Monoclinic Cu4MoSO10 from first principles

Cu4MoSO10 was modelled from Cu2MoO5 (C2/m) by replacing 50% of the Mo by S in an ordered pattern.

Structure relaxed by r2SCAN in the program VASP. Relaxed separately: the machine-learned potential PET-OMat-S.

Computing times, on virtual CPUs of a shared AMD EPYC server
Method | k-points | One run
r2SCAN (VASP) | 7×7×5 | not given
r2SCAN (GPAW) | 7×7×5 | 27 min on 8 CPUs
PET-OMat-S | n/a | under 1 s on 1 CPU
One run is the wall time to compute the 16-atom cell from scratch, at fixed geometry with those k-points, plus any analysis of its bands, orbitals and charges, which differs between methods.

The formation energy's elemental references include the S8 molecule. The density of states is a broadened average over interpolated bands, and can be 20% or more from the value at the Fermi level itself.

The crystal is monoclinic, Cm (No. 8), with a = 9.373 Å, b = 6.424 Å, c = 7.903 Å, β = 121.7°. Its sites are O 2a (0.156, 0, 0.028), 2a (0.846, 0, 0.970), 2a (0.305, 0, 0.472), 2a (0.737, 0, 0.563), 2a (0.319, 0, 0.790), 2a (0.679, 0, 0.171), 4b (0.024, 0.311, 0.748), 4b (0.458, 0.233, 0.243); Cu 4b (0.242, 0.260, 0.998), 2a (0.078, 0, 0.223), 2a (0.936, 0, 0.803); S 2a (0.412, 0, 0.691); Mo 2a (0.584, 0, 0.310).

At 0 K, PET-OMat-S finds no imaginary vibration in a supercell of 64 atoms. Its r2SCAN energy of mixing from Cu2MoO5 and Cu2SO5 in the C2/m structure is +32 meV/atom.

Method | Formation energy (eV/atom) | Volume per atom (Å³) | Bulk modulus (GPa) | Density of states within 0.4 eV of E_F (states/eV per atom)
r2SCAN | −1.220 | 12.66 | n/a | 0.40
PET-OMat-S | n/a | 13.26 | 56 | n/a

It has no band gap in r2SCAN, and the states at the Fermi level are mainly Cu d and O p.